Monoclinic Ca2CeAgS4 from first principles

This crystal was modelled from Ca2LaAgS4 (P2/m) by replacing La by Ce.

The geometry is from PBEsol (VASP, 500 eV cutoff) under symmetry constraints. Single-point runs followed with r2SCAN (VASP). Values from the machine-learned potential MACE-MPA-0 follow a separate relaxation.

Computing times, on virtual CPUs of a shared Intel Xeon server
Method | k-points | One run
PBEsol (VASP) | 6×10×6 | 4.5 min on 16 CPUs
r2SCAN (VASP) | 6×10×6 | 16 min on 6 CPUs
HSE06 (VASP) | 6×10×6 | 6.2 h on 16 CPUs
MACE-MPA-0 | n/a | under 1 s on 1 CPU
One run is the wall time to compute the 8-atom cell from scratch, at fixed geometry with those k-points, plus any analysis of its bands, orbitals and charges, which differs between methods. HSE06 (VASP) takes its exact exchange from every second k-point along each axis.

A machine-learned potential finds that this structure, once disturbed, distorts and gains at least 8 meV per atom. The formation energy's elemental references include the S8 molecule. PBEsol: Without U the 4f levels lie too near the Fermi level. The density of states is a broadened average over interpolated bands, and can be 20% or more from the value at the Fermi level itself. The spins were started parallel, and another order may lie lower.

The crystal is monoclinic (P2/m). Its primitive cell in fractional coordinates:
a, b, c = 6.733, 3.999, 6.94 Å; α, β, γ = 90°, 109.78°, 90°
S 0.2521 0 0.7468
S 0.7479 0 0.2532
S 0.25 0.5 0.2458
S 0.75 0.5 0.7542
Ca 0 0.5 0.5
Ca 0.5 0 0.5
Ag 0 0 0
Ce 0.5 0.5 0

Formation energy (eV/atom): PBEsol gives −1.658, MACE-MPA-0 gives −1.658
Spin moment per atom (μB): PBEsol gives 0.12, r2SCAN gives 0.12
Volume per atom (Å³): PBEsol gives 21.98, MACE-MPA-0 gives 23.12
Bulk modulus (GPa): MACE-MPA-0 gives 52
Density of states at E_F (states/eV per atom): PBEsol gives 1.18, r2SCAN gives 0.17

It has no band gap in PBEsol, and the states at the Fermi level are mainly Ce f.

At 0 K, MACE-MPA-0 finds no imaginary vibration in a supercell of 32 atoms.